Relaxed structures: Ti4TaC4

One point defect at a time was put into Ti4TaC4: Ta vacancy; C interstitial; H interstitial. The perfect cell has 36 atoms. Its lattice was held, and the atoms relaxed.

Ti4TaC4 (I4/m), relaxed in PBEsol:
{"group": "I4/m", "cell": {"a": 6.862, "c": 4.275}, "sites": [["C", "8h", 0.099, 0.7008, 0], ["Ta", "2a", 0, 0, 0], ["Ti", "8h", 0.11, 0.6862, 0.5]]}

A neutral Ta vacancy in Ti4TaC4 (I4/m), 36-atom cell, relaxed in r2SCAN:
{"group": "I4/m", "cell": {"a": 9.782, "c": 8.607}, "sites": [["C", "8h", 0.0995, 0.8031, 0.5], ["C", "8h", 0.1023, 0.7925, 0], ["C", "16i", 0.0982, 0.2995, 0.2485], ["Ta", "2b", 0, 0, 0.5], ["Ta", "4d", 0, 0.5, 0.25], ["Ti", "8h", 0.0989, 0.2856, 0.5], ["Ti", "8h", 0.1021, 0.2817, 0], ["Ti", "16i", 0.1019, 0.7869, 0.2456]]}

A neutral Ta vacancy in Ti4TaC4 (I4/m), 36-atom cell, relaxed in PBEsol:
{"group": "I4/m", "cell": {"a": 9.705, "c": 8.549}, "sites": [["C", "8h", 0.0996, 0.8021, 0.5], ["C", "8h", 0.1018, 0.7934, 0], ["C", "16i", 0.0987, 0.2989, 0.2487], ["Ta", "2b", 0, 0, 0.5], ["Ta", "4d", 0, 0.5, 0.25], ["Ti", "8h", 0.0989, 0.2867, 0.5], ["Ti", "8h", 0.1022, 0.2832, 0], ["Ti", "16i", 0.1019, 0.7878, 0.2459]]}

A neutral C interstitial in Ti4TaC4 (I4/m), 36-atom cell, relaxed in r2SCAN:
{"group": "I4/m", "cell": {"a": 9.782, "c": 8.607}, "sites": [["C", "2a", 0, 0, 0], ["C", "8h", 0.0993, 0.3001, 0.5], ["C", "8h", 0.1002, 0.3026, 0], ["C", "16i", 0.1007, 0.801, 0.2517], ["Ta", "4c", 0, 0.5, 0], ["Ta", "4e", 0, 0, 0.2397], ["Ti", "8h", 0.0985, 0.7941, 0], ["Ti", "8h", 0.1039, 0.7864, 0.5], ["Ti", "16i", 0.1028, 0.289, 0.2531]]}

A neutral C interstitial in Ti4TaC4 (I4/m), 36-atom cell, relaxed in PBEsol:
{"group": "I4/m", "cell": {"a": 9.705, "c": 8.549}, "sites": [["C", "2a", 0, 0, 0], ["C", "8h", 0.0995, 0.2995, 0.5], ["C", "8h", 0.1005, 0.3018, 0], ["C", "16i", 0.1008, 0.8002, 0.2516], ["Ta", "4c", 0, 0.5, 0], ["Ta", "4e", 0, 0, 0.2411], ["Ti", "8h", 0.0986, 0.7947, 0], ["Ti", "8h", 0.1037, 0.7872, 0.5], ["Ti", "16i", 0.1027, 0.2897, 0.2528]]}

A neutral H interstitial in Ti4TaC4 (I4/m), 36-atom cell, relaxed in r2SCAN:
{"group": "I4/m", "cell": {"a": 9.782, "c": 8.607}, "sites": [["C", "8h", 0.0998, 0.3015, 0], ["C", "8h", 0.1, 0.3021, 0.5], ["C", "16i", 0.1001, 0.8015, 0.25], ["H", "2a", 0, 0, 0], ["Ta", "4c", 0, 0.5, 0], ["Ta", "4e", 0, 0, 0.2572], ["Ti", "8h", 0.1021, 0.7869, 0.5], ["Ti", "8h", 0.1023, 0.7867, 0], ["Ti", "16i", 0.102, 0.2874, 0.2499]]}

A neutral H interstitial in Ti4TaC4 (I4/m), 36-atom cell, relaxed in PBEsol:
{"group": "I4/m", "cell": {"a": 9.705, "c": 8.549}, "sites": [["C", "8h", 0.1001, 0.3009, 0], ["C", "8h", 0.1002, 0.3011, 0.5], ["C", "16i", 0.1003, 0.8006, 0.25], ["H", "2a", 0, 0, 0], ["Ta", "4c", 0, 0.5, 0], ["Ta", "4e", 0, 0, 0.2555], ["Ti", "8h", 0.102, 0.7879, 0], ["Ti", "8h", 0.1021, 0.7877, 0.5], ["Ti", "16i", 0.102, 0.2883, 0.25]]}
